Trigonal CsKAsF6 from first principles

CsKAsF6 was built from Cs2BiF6 (P-3m1) by replacing 50% of the Cs by K in an ordered pattern, then replacing Bi by As.

Method
We optimised the atoms and lattice with plane-wave PBEsol in our DFT code, keeping the symmetry. For comparison we relaxed it with the hybrid HSE06 (our DFT code) and the machine-learned potential SevenNet-0.

Computing times, on virtual CPUs of a shared AMD EPYC server
Method | k-points | One run
PBEsol (our DFT code) | 6×6×7 | 32 s on 1 CPU
r2SCAN (our DFT code) | 6×6×7 | 29 s on 1 CPU
MS-PBEl (VASP) | 6×6×7 | not given
HSE06 (our DFT code) | 6×6×7 | 54 s on 6 CPUs
SevenNet-0 | n/a | under 1 s on 1 CPU
One run is the wall time to compute the 9-atom cell from scratch, at fixed geometry with those k-points, plus any analysis of its bands, orbitals and charges, which differs between methods.

A machine-learned potential finds that this structure, once disturbed, distorts and gains at least 41 meV per atom. HSE06 tends to make a metal's bands too wide and its moments too large, so a GGA is often nearer to measurement. The density of states is a broadened average over interpolated bands, and can be 20% or more from the value at the Fermi level itself.

Properties
Formation energy (eV/atom): PBEsol gives −2.435, HSE06 gives −2.427, SevenNet-0 gives −2.441
Volume per atom (Å³): PBEsol gives 18.21, HSE06 gives 19.45, SevenNet-0 gives 19.23
Bulk modulus (GPa): PBEsol gives 12, HSE06 gives 11, SevenNet-0 gives 14
Density of states at E_F (states/eV per atom): PBEsol gives 0.49, HSE06 gives 0.45
Shear modulus (GPa): PBEsol gives 7, HSE06 gives 6, SevenNet-0 gives 7

It has no band gap in PBEsol, and the states at the Fermi level are mainly F p and As s. It has none in HSE06 either. LDA in the program VASP disagrees on the volume per atom, giving 15.46 Å³.

Stability
At 0 K, PBEsol finds no imaginary vibration at the zone centre, though SevenNet-0 finds it unstable, with imaginary vibration in a supercell of 72 atoms (down to 206i cm⁻¹).

Structure
The crystal is trigonal (P3m1). Its primitive cell in POSCAR format:
CsKAsF6
1.0
5.9565 0 0
-2.9783 5.1585 0
0 0 5.3334
F K Cs As
6 1 1 1
Direct
0.1541 0.8459 0.8187
0.848 0.152 0.218
0.1541 0.3082 0.8187
0.848 0.696 0.218
0.6918 0.8459 0.8187
0.304 0.152 0.218
0.3333 0.6667 0.1947
0.6667 0.3333 0.6774
0 0 0.0178